Relaxed structures: ZnCO3

A uniaxial stress strained ZnCO3 along [1-100]. Positive strain is tensile. The atoms and the rest of the lattice relaxed, so that the only stress is the imposed one.

ZnCO3 (R-3c), +0.5% uniaxial strain along [1-100], relaxed in PBEsol (GPAW):
{"group": "C2/c", "cell": {"a": 8.105, "b": 4.648, "c": 5.636, "beta": 118.57}, "sites": [["C", "4e", 0, 0.2499, 0.75], ["O", "4e", 0, 0.4724, 0.25], ["O", "8f", 0.1381, 0.1113, 0.7503], ["Zn", "4d", 0.25, 0.25, 0.5]]}

ZnCO3 (R-3c), +1% uniaxial strain along [1-100], relaxed in PBEsol (GPAW):
{"group": "C2/c", "cell": {"a": 8.146, "b": 4.64, "c": 5.631, "beta": 118.66}, "sites": [["C", "4e", 0, 0.2499, 0.75], ["O", "4e", 0, 0.4719, 0.25], ["O", "8f", 0.1377, 0.1113, 0.7505], ["Zn", "4d", 0.25, 0.25, 0.5]]}

ZnCO3 (R-3c), +1.5% uniaxial strain along [1-100], relaxed in PBEsol (GPAW):
{"group": "C2/c", "cell": {"a": 8.186, "b": 4.633, "c": 5.629, "beta": 118.79}, "sites": [["C", "4e", 0, 0.2497, 0.75], ["O", "4e", 0, 0.4717, 0.25], ["O", "8f", 0.1372, 0.1112, 0.7508], ["Zn", "4d", 0.25, 0.25, 0.5]]}

ZnCO3 (R-3c), +1.5% uniaxial strain along [1-100], other dimensions held, relaxed in PBEsol (GPAW):
{"group": "C2/c", "cell": {"a": 8.186, "b": 4.656, "c": 5.659, "beta": 118.83}, "sites": [["C", "4e", 0, 0.2494, 0.75], ["O", "4e", 0, 0.473, 0.25], ["O", "8f", 0.1373, 0.1114, 0.7508], ["Zn", "4d", 0.25, 0.25, 0.5]]}
